Relaxed structures: TiAl2

Superlattices of TiAl2 and TiRu2 were built with (100) interfaces. Each has n planes of Al and then n of Ru, and n was varied. Each stands free: its atoms and lattice relaxed, so the two kinds of layer share one in-plane lattice. The two pure crystals are given unstrained, in the same structure.

TiAl2 (Cmmm), relaxed in MS-PBEl (VASP):
{"group": "Cmmm", "cell": {"a": 3.934, "b": 12.13, "c": 4.015}, "sites": [["Al", "2a", 0, 0, 0], ["Al", "2c", 0, 0.5, 0.5], ["Al", "4j", 0, 0.1727, 0.5], ["Ti", "4i", 0, 0.343, 0]]}

TiAl2 (Cmmm), relaxed in HSE06 (our DFT code):
{"group": "Cmmm", "cell": {"a": 3.904, "b": 12.046, "c": 4.002}, "sites": [["Al", "2a", 0, 0, 0], ["Al", "2c", 0, 0.5, 0.5], ["Al", "4j", 0, 0.1729, 0.5], ["Ti", "4i", 0, 0.3432, 0]]}

TiAlRu (Pmmm), 1 + 1 superlattice, unstable to distortion according to a learned potential, relaxed in r2SCAN (VASP):
{"group": "Pmmm", "cell": {"a": 3.148, "b": 4.288, "c": 12.851}, "sites": [["Al", "1d", 0.5, 0, 0.5], ["Al", "1f", 0.5, 0.5, 0], ["Al", "2t", 0.5, 0.5, 0.3334], ["Ru", "1a", 0, 0, 0], ["Ru", "1g", 0, 0.5, 0.5], ["Ru", "2r", 0, 0.5, 0.1689], ["Ti", "2q", 0, 0, 0.3308], ["Ti", "2s", 0.5, 0, 0.1573]]}

TiAlRu (Pmmm), 1 + 1 superlattice, unstable to distortion according to a learned potential, relaxed in MS-PBEl (VASP):
{"group": "Pmmm", "cell": {"a": 3.152, "b": 4.3, "c": 12.882}, "sites": [["Al", "1d", 0.5, 0, 0.5], ["Al", "1f", 0.5, 0.5, 0], ["Al", "2t", 0.5, 0.5, 0.3323], ["Ru", "1a", 0, 0, 0], ["Ru", "1g", 0, 0.5, 0.5], ["Ru", "2r", 0, 0.5, 0.1682], ["Ti", "2q", 0, 0, 0.3314], ["Ti", "2s", 0.5, 0, 0.1577]]}

TiAlRu (Pmmm), 1 + 1 superlattice, unstable to distortion according to a learned potential, relaxed in HSE06 (our DFT code):
{"group": "Pmmm", "cell": {"a": 3.127, "b": 4.271, "c": 12.86}, "sites": [["Al", "1d", 0.5, 0, 0.5], ["Al", "1f", 0.5, 0.5, 0], ["Al", "2t", 0.5, 0.5, 0.3341], ["Ru", "1a", 0, 0, 0], ["Ru", "1g", 0, 0.5, 0.5], ["Ru", "2r", 0, 0.5, 0.1697], ["Ti", "2q", 0, 0, 0.3297], ["Ti", "2s", 0.5, 0, 0.1557]]}

TiAlRu (Pmma), 2 + 2 superlattice, relaxed in r2SCAN (VASP):
{"group": "Pmma", "cell": {"a": 12.196, "b": 3.857, "c": 7.658}, "sites": [["Al", "2e", 0.25, 0, 0.8695], ["Al", "2f", 0.25, 0.5, 0.1485], ["Al", "4j", 0.0868, 0.5, 0.8632], ["Ru", "2e", 0.25, 0, 0.3695], ["Ru", "2f", 0.25, 0.5, 0.6242], ["Ru", "4j", 0.08, 0.5, 0.3705], ["Ti", "4i", 0.0862, 0, 0.1478], ["Ti", "4i", 0.1018, 0, 0.5987]]}

TiAlRu (Pmma), 2 + 2 superlattice, relaxed in HSE06 (our DFT code):
{"group": "Pmma", "cell": {"a": 12.2, "b": 3.833, "c": 7.674}, "sites": [["Al", "2e", 0.25, 0, 0.8658], ["Al", "2f", 0.25, 0.5, 0.1532], ["Al", "4j", 0.0862, 0.5, 0.8594], ["Ru", "2e", 0.25, 0, 0.3696], ["Ru", "2f", 0.25, 0.5, 0.6221], ["Ru", "4j", 0.0802, 0.5, 0.37], ["Ti", "4i", 0.0867, 0, 0.1509], ["Ti", "4i", 0.1035, 0, 0.5942]]}
